Relaxed structures: Y

Hydrostatic pressure was applied to Y. The atoms and the lattice relaxed at each pressure.

Y (P63/mmc), at 1.5 GPa, relaxed in PBEsol (our DFT code):
{"group": "P6_3/mmc", "cell": {"a": 3.554, "c": 5.541}, "sites": [["Y", "2c", "1/3", "2/3", 0.25]]}

Y (P63/mmc), at 1.5 GPa, relaxed in r2SCAN (our DFT code):
{"group": "P6_3/mmc", "cell": {"a": 3.645, "c": 5.619}, "sites": [["Y", "2c", "1/3", "2/3", 0.25]]}

Y (P63/mmc), at 1.5 GPa, relaxed in PW91 (SIESTA):
{"group": "P6_3/mmc", "cell": {"a": 3.593, "c": 5.622}, "sites": [["Y", "2c", "1/3", "2/3", 0.25]]}

Y (P63/mmc), at 3 GPa, relaxed in PBEsol (our DFT code):
{"group": "P6_3/mmc", "cell": {"a": 3.512, "c": 5.497}, "sites": [["Y", "2c", "1/3", "2/3", 0.25]]}

Y (P63/mmc), at 3 GPa, relaxed in r2SCAN (our DFT code):
{"group": "P6_3/mmc", "cell": {"a": 3.608, "c": 5.556}, "sites": [["Y", "2c", "1/3", "2/3", 0.25]]}

Y (P63/mmc), at 3 GPa, relaxed in PW91 (SIESTA):
{"group": "P6_3/mmc", "cell": {"a": 3.555, "c": 5.568}, "sites": [["Y", "2c", "1/3", "2/3", 0.25]]}

Y (P63/mmc), at 4.5 GPa, relaxed in PBEsol (our DFT code):
{"group": "P6_3/mmc", "cell": {"a": 3.475, "c": 5.452}, "sites": [["Y", "2c", "1/3", "2/3", 0.25]]}

Y (P63/mmc), at 4.5 GPa, relaxed in r2SCAN (our DFT code):
{"group": "P6_3/mmc", "cell": {"a": 3.574, "c": 5.501}, "sites": [["Y", "2c", "1/3", "2/3", 0.25]]}

Y (P63/mmc), at 4.5 GPa, relaxed in PW91 (SIESTA):
{"group": "P6_3/mmc", "cell": {"a": 3.519, "c": 5.523}, "sites": [["Y", "2c", "1/3", "2/3", 0.25]]}
